Relaxed structures: HfVSe3Te

Sheets with different numbers of (100) layers were taken from layered HfVSe3Te, stacked as in the bulk. Indices refer to the conventional cell of the ordered crystal (Cm). Each sheet stands free in vacuum, and its atoms and in-plane lattice relaxed.

A sheet of HfVSe3Te (Cm), 1 layer, spin-polarized, relaxed in rVV10:
6
Lattice="3.6391 0 0 0 6.4013 0 0 0 16.4906" pbc="T T F"
Se 0 4.332 6.487
Se 1.82 0.975 6.637
Hf 1.82 3.252 8.036
V 0 6.386 8.142
Se 1.82 5.393 9.661
Te 0 2.067 10.014

A sheet of HfVSe3Te (Cm), 2 layers, spin-polarized, relaxed in rVV10:
12
Lattice="3.6451 0 0 0 6.4071 0 0 0 22.9516" pbc="T T F"
Se 0 4.329 6.482
Se 1.823 0.944 6.645
Hf 1.823 3.232 8.018
V 0 6.369 8.168
Se 1.823 5.363 9.674
Te 0 2.058 9.985
Se 1.823 0.909 12.964
Se 0 4.002 13.09
Hf 0 6.266 14.539
V 1.823 2.979 14.559
Se 0 2.014 16.115
Te 1.823 5.053 16.481
